Relaxed structures: MoCl6

In MoCl6, every Mo atom was replaced by Cr or W. Each began in the structure of MoCl6, and the atoms and the lattice relaxed within its symmetry.

MoCl6 (P-31m), relaxed in r2SCAN+D3(BJ) (VASP):
{"group": "P-31m", "cell": {"a": 5.999, "c": 5.516}, "sites": [["Cl", "6k", 0, 0.312, 0.2403], ["Mo", "1a", 0, 0, 0]]}

CrCl6 (P-31m), spin-polarized, relaxed in r2SCAN+D3(BJ) (VASP) (doubtful):
{"group": "P-31m", "cell": {"a": 5.924, "c": 5.047}, "sites": [["Cl", "6k", 0, 0.3139, 0.2538], ["Cr", "1a", 0, 0, 0]]}

CrCl6 (P-31m), spin-polarized, relaxed in rev-vdW-DF2 (VASP):
{"group": "P-31m", "cell": {"a": 5.793, "c": 5.16}, "sites": [["Cl", "6k", 0, 0.3148, 0.2482], ["Cr", "1a", 0, 0, 0]]}

WCl6 (P-31m), relaxed in r2SCAN+D3(BJ) (VASP):
{"group": "P-31m", "cell": {"a": 6.051, "c": 5.602}, "sites": [["Cl", "6k", 0, 0.309, 0.2364], ["W", "1a", 0, 0, 0]]}

WCl6 (P-31m), relaxed in rev-vdW-DF2 (VASP):
{"group": "P-31m", "cell": {"a": 6.037, "c": 5.567}, "sites": [["Cl", "6k", 0, 0.3112, 0.239], ["W", "1a", 0, 0, 0]]}

CrCl6 (P-31m), held on the lattice of MoCl6, spin-polarized, relaxed in r2SCAN+D3(BJ) (VASP):
{"group": "P-31m", "cell": {"a": 5.999, "c": 5.519}, "sites": [["Cl", "6k", 0, 0.3084, 0.2374], ["Cr", "1a", 0, 0, 0]]}

CrCl6 (P-31m), held on the lattice of MoCl6, spin-polarized, relaxed in rev-vdW-DF2 (VASP):
{"group": "P-31m", "cell": {"a": 5.992, "c": 5.488}, "sites": [["Cl", "6k", 0, 0.3046, 0.2363], ["Cr", "1a", 0, 0, 0]]}
